Tetragonal MnAu5Al from first principles

The starting structure is a calculated one from the Alexandria database (agm005804621).

How was it computed?
PBEsol: plane-wave DFT (our DFT code), gave the structure
HSE06: hybrid DFT (our DFT code), relaxed for itself
SevenNet-l3i5: machine-learned potential, relaxed for itself
r2SCAN: meta-GGA DFT (our DFT code), relaxed for itself

Computing times, on virtual CPUs of a shared AMD EPYC server
Method | k-points | One run
PBEsol (our DFT code) | 6×6×6 | 2.2 min on 1 CPU
TM (VASP) | 6×6×6 | not given
r2SCAN (our DFT code) | 6×6×6 | 90 s on 2 CPUs
HSE06 (our DFT code) | 6×6×6 | 2.1 min on 16 CPUs
HSE12 (our DFT code) | 6×6×6 | 2 min on 16 CPUs
SevenNet-l3i5 | n/a | under 1 s on 1 CPU
PBEsol+DMFT (w2dynamics) | 10×10×6 | not given
One run is the wall time to compute the 14-atom cell from scratch, at fixed geometry with those k-points, plus any analysis of its bands, orbitals and charges, which differs between methods. DMFT's k-points and times are for primitive cells, which can have fewer atoms, and one run covers its bands and all the iterations of its loop.

PBEsol: This metal's shear constants change too much with the k-mesh or smearing to give. The formation energy's elemental references include antiferromagnetic fcc Mn. HSE06 tends to make a metal's bands too wide and its moments too large, so a GGA is often nearer to measurement. The density of states is a broadened average over interpolated bands, and can be 20% or more from the value at the Fermi level itself. Bulk MnAu5Al was computed with one antiparallel order, which can lower its symmetry. At its relaxed geometry under PBEsol, the parallel order ends about 35 meV per magnetic atom higher, and no other order was tried.

Where are the atoms?
The crystal is tetragonal, P4/mmm (No. 123), with a = 4.209 Å, c = 6.784 Å. Its sites are Al 1d (1/2, 1/2, 1/2); Mn 1a (0, 0, 0); Au 1c (1/2, 1/2, 0), 4i (0, 1/2, 0.281).

What is known of its stability?
At 0 K, PBEsol finds no imaginary vibration at the zone centre, though SevenNet-l3i5 finds a vibration that is very soft or unstable.

What does the calculation predict?
Method | Formation energy (eV/atom) | Volume per atom (Å³) | Bulk modulus (GPa) | Density of states within 0.4 eV of E_F (states/eV per atom)
PBEsol | −0.122 | 17.17 | 140 | 0.38
HSE06 | −0.269 | 17.87 | n/a | 0.26
SevenNet-l3i5 | −0.199 | 18.20 | 129 | n/a
r2SCAN | −0.251 | 17.67 | 129 | 0.31

It has no band gap in PBEsol. It has none in HSE06 or HSE12 either. Dynamical mean-field theory (PBEsol+DMFT in w2dynamics; U = 6 eV and J = 0.76 eV on Mn d) describes the paramagnet at 600 K. Such results depend on U and J. The paramagnet is a metal whose carriers scatter strongly off the large moments of Mn, so no mass enhancement is given. It has unscreened d moments of up to 3.9 μB.